Relaxed structures: MoReSe2Te2

In MoReSe2Te2, every Mo atom was replaced by V or Nb. Each began in the structure of MoReSe2Te2, and the atoms and the lattice relaxed within its symmetry.

VReSe2Te2 (P-6m2), held on the lattice of MoReSe2Te2, spin-polarized, relaxed in rev-vdW-DF2 (VASP):
{"group": "P-6m2", "cell": {"a": 3.478, "c": 13.253}, "sites": [["Re", "1d", "1/3", "2/3", 0.5], ["Se", "2g", 0, 0, 0.3827], ["Te", "2h", "1/3", "2/3", 0.134], ["V", "1a", 0, 0, 0]]}
